Relaxed structures: NbMo

Films of NbMo with (110) faces were cut to different thicknesses. Each has the bulk's composition, and bare surfaces. The in-plane lattice was held at the bulk's, and all atoms relaxed.

The (110) surface of NbMo (Pm-3m), 6.8 Å film, relaxed in r2SCAN (VASP):
6
Lattice="3.2195 0 0 0 4.5531 0 0 0 17.5172" pbc="T T F"
Nb 1.61 0 6.522
Mo 0 2.277 6.538
Mo 0 0 8.759
Nb 1.61 2.277 8.759
Nb 1.61 0 10.995
Mo 0 2.277 10.979

The (110) surface of NbMo (Pm-3m), 6.8 Å film, relaxed in PBEsol (GPAW):
6
Lattice="3.192 0 0 0 4.5141 0 0 0 17.5172" pbc="T T F"
Nb 1.596 0 6.541
Mo 0 2.257 6.568
Mo 0 0 8.759
Nb 1.596 2.257 8.759
Mo 0 2.257 10.949
Nb 1.596 0 10.977

The (110) surface of NbMo (Pm-3m), 9.0 Å film, relaxed in r2SCAN (VASP):
8
Lattice="3.2195 0 0 0 4.5531 0 0 0 19.7758" pbc="T T F"
Nb 1.61 0 6.541
Mo 0 2.277 6.54
Mo 0 0 8.734
Nb 1.61 2.277 8.743
Nb 1.61 0 11.033
Mo 0 2.277 11.042
Mo 0 0 13.236
Nb 1.61 2.277 13.235

The (110) surface of NbMo (Pm-3m), 9.0 Å film, relaxed in PBEsol (GPAW):
8
Lattice="3.192 0 0 0 4.5141 0 0 0 19.7758" pbc="T T F"
Nb 1.596 0 6.567
Mo 0 2.257 6.578
Mo 0 0 8.745
Nb 1.596 2.257 8.753
Nb 1.596 0 11.022
Mo 0 2.257 11.031
Mo 0 0 13.198
Nb 1.596 2.257 13.209

The (110) surface of NbMo (Pm-3m), 11.3 Å film, relaxed in r2SCAN (VASP):
10
Lattice="3.2195 0 0 0 4.5531 0 0 0 22.0344" pbc="T T F"
Nb 1.61 0 6.519
Mo 0 2.277 6.525
Mo 0 0 8.722
Nb 1.61 2.277 8.74
Nb 1.61 0 11.017
Mo 0 2.277 11.017
Mo 0 0 13.313
Nb 1.61 2.277 13.295
Nb 1.61 0 15.515
Mo 0 2.277 15.509

The (110) surface of NbMo (Pm-3m), 11.3 Å film, relaxed in PBEsol (GPAW):
10
Lattice="3.192 0 0 0 4.5141 0 0 0 22.0344" pbc="T T F"
Nb 1.596 0 6.557
Mo 0 2.257 6.576
Mo 0 0 8.743
Nb 1.596 2.257 8.763
Nb 1.596 0 11.017
Mo 0 2.257 11.017
Mo 0 0 13.291
Nb 1.596 2.257 13.272
Nb 1.596 0 15.477
Mo 0 2.257 15.458

The (110) surface of NbMo (Pm-3m), 13.6 Å film, relaxed in r2SCAN (VASP):
12
Lattice="3.2195 0 0 0 4.5531 0 0 0 24.293" pbc="T T F"
Nb 1.61 0 6.518
Mo 0 2.277 6.522
Mo 0 0 8.718
Nb 1.61 2.277 8.73
Nb 1.61 0 11.021
Mo 0 2.277 11.012
Mo 0 0 13.281
Nb 1.61 2.277 13.272
Nb 1.61 0 15.563
Mo 0 2.277 15.575
Mo 0 0 17.771
Nb 1.61 2.277 17.775

The (110) surface of NbMo (Pm-3m), 13.6 Å film, relaxed in PBEsol (GPAW):
12
Lattice="3.192 0 0 0 4.5141 0 0 0 24.293" pbc="T T F"
Nb 1.596 0 6.562
Mo 0 2.257 6.577
Mo 0 0 8.75
Nb 1.596 2.257 8.76
Nb 1.596 0 11.031
Mo 0 2.257 11.023
Mo 0 0 13.27
Nb 1.596 2.257 13.262
Nb 1.596 0 15.533
Mo 0 2.257 15.544
Mo 0 0 17.716
Nb 1.596 2.257 17.731
